Crystal record: SrPbCl2I2 (P-1)

This crystal was built from PbClI (C2/m) by replacing 50% of the Pb by Sn in an ordered pattern, then replacing Sn by Sr.

How was it computed?
Structure relaxed by rVV10 in our DFT code. Also run on that structure: the hybrid HSE06 (our DFT code). Relaxed separately: r2SCAN+rVV10 (our DFT code).

Computing times, on virtual CPUs of a shared AMD EPYC server
Method | k-points | One run
rVV10 (our DFT code) | 4×3×3 | 99 s on 1 CPU
r2SCAN+rVV10 (our DFT code) | 4×3×3 | 42 s on 2 CPUs
HSE06 (our DFT code) | 2×2×2 | 80 s on 1 CPU
DD-PBE0 (VASP) | 2×2×2 | not given
One run is the wall time to compute the 12-atom cell from scratch, at fixed geometry with those k-points, plus any analysis of its bands, orbitals and charges, which differs between methods. One run of DD-PBE0 (VASP) leaves out the run for its permittivity.

Spin-orbit coupling is left out of the properties listed below, though the crystal holds I and Pb. The formation energy's elemental references include the I2 molecule. The geometry comes from the rVV10 functional, which tends to make lattice constants too large, by up to about 3%.

Where are the atoms?
Triclinic, P-1 (No. 2), with a = 6.265 Å, b = 9.137 Å, c = 9.204 Å, α = 61.7°, β = 72.1°, γ = 72.6°
Cl 2i (0.519, 0.144, 0.584), 2i (0.011, 0.644, 0.585)
I 2i (0.000, 0.114, 0.160), 2i (0.501, 0.611, 0.166)
Pb 2i (0.441, 0.227, 0.257)
Sr 2i (0.080, 0.280, 0.737)

What does the calculation predict?
Property | Method and value
Band gap (eV) | rVV10 gives 2.82, HSE06 gives 3.82, r2SCAN+rVV10 gives 3.36
Formation energy (eV/atom) | rVV10 gives −1.774, r2SCAN+rVV10 gives −1.872
Volume per atom (Å³) | rVV10 gives 36.17, r2SCAN+rVV10 gives 35.53
Bulk modulus (GPa) | rVV10 gives 23, r2SCAN+rVV10 gives 22
Harmonic-mean electron mass (m_e) | rVV10 gives 0.809, r2SCAN+rVV10 gives 0.734
Harmonic-mean hole mass (m_e) | r2SCAN+rVV10 gives 1.94

In rVV10 the gap is indirect; the valence edge is mainly I p; the conduction edge is mainly Pb p. BEEF-vdW in the program VASP has no result, as its relaxation didn't settle in 14 steps.

What is known of its stability?
At 0 K, rVV10 finds no imaginary vibration at the zone centre.